Relaxed structures: MgZnO2

In MgZnO2, every Mg atom was replaced by Ca or Cd. Each began in the structure of MgZnO2, and the atoms and the lattice relaxed within its symmetry.

MgZnO2 (P-4m2), relaxed in LDA (GPAW):
{"group": "P-4m2", "cell": {"a": 3.205, "c": 4.415}, "sites": [["Mg", "1a", 0, 0, 0], ["O", "2g", 0, 0.5, 0.2498], ["Zn", "1c", 0.5, 0.5, 0.5]]}

CaZnO2 (P-4m2), relaxed in PBEsol (VASP):
{"group": "P-4m2", "cell": {"a": 3.83, "c": 3.539}, "sites": [["Ca", "1a", 0, 0, 0], ["O", "2g", 0, 0.5, 0.3328], ["Zn", "1c", 0.5, 0.5, 0.5]]}

CaZnO2 (P-4m2), relaxed in LDA (GPAW):
{"group": "P-4m2", "cell": {"a": 3.8, "c": 3.368}, "sites": [["Ca", "1a", 0, 0, 0], ["O", "2g", 0, 0.5, 0.3519], ["Zn", "1c", 0.5, 0.5, 0.5]]}

CdZnO2 (P-4m2), relaxed in PBEsol (VASP):
{"group": "P-4m2", "cell": {"a": 3.366, "c": 4.905}, "sites": [["Cd", "1a", 0, 0, 0], ["O", "2g", 0, 0.5, 0.2853], ["Zn", "1c", 0.5, 0.5, 0.5]]}

CdZnO2 (P-4m2), relaxed in LDA (GPAW):
{"group": "P-4m2", "cell": {"a": 3.296, "c": 4.841}, "sites": [["Cd", "1a", 0, 0, 0], ["O", "2g", 0, 0.5, 0.2858], ["Zn", "1c", 0.5, 0.5, 0.5]]}

CdZnO2 (P-4m2), held on the lattice of MgZnO2, relaxed in PBEsol (VASP):
{"group": "P-4m2", "cell": {"a": 3.251, "c": 4.483}, "sites": [["Cd", "1a", 0, 0, 0], ["O", "2g", 0, 0.5, 0.2903], ["Zn", "1c", 0.5, 0.5, 0.5]]}

CdZnO2 (P-4m2), held on the lattice of MgZnO2, relaxed in LDA (GPAW):
{"group": "P-4m2", "cell": {"a": 3.205, "c": 4.415}, "sites": [["Cd", "1a", 0, 0, 0], ["O", "2g", 0, 0.5, 0.2907], ["Zn", "1c", 0.5, 0.5, 0.5]]}
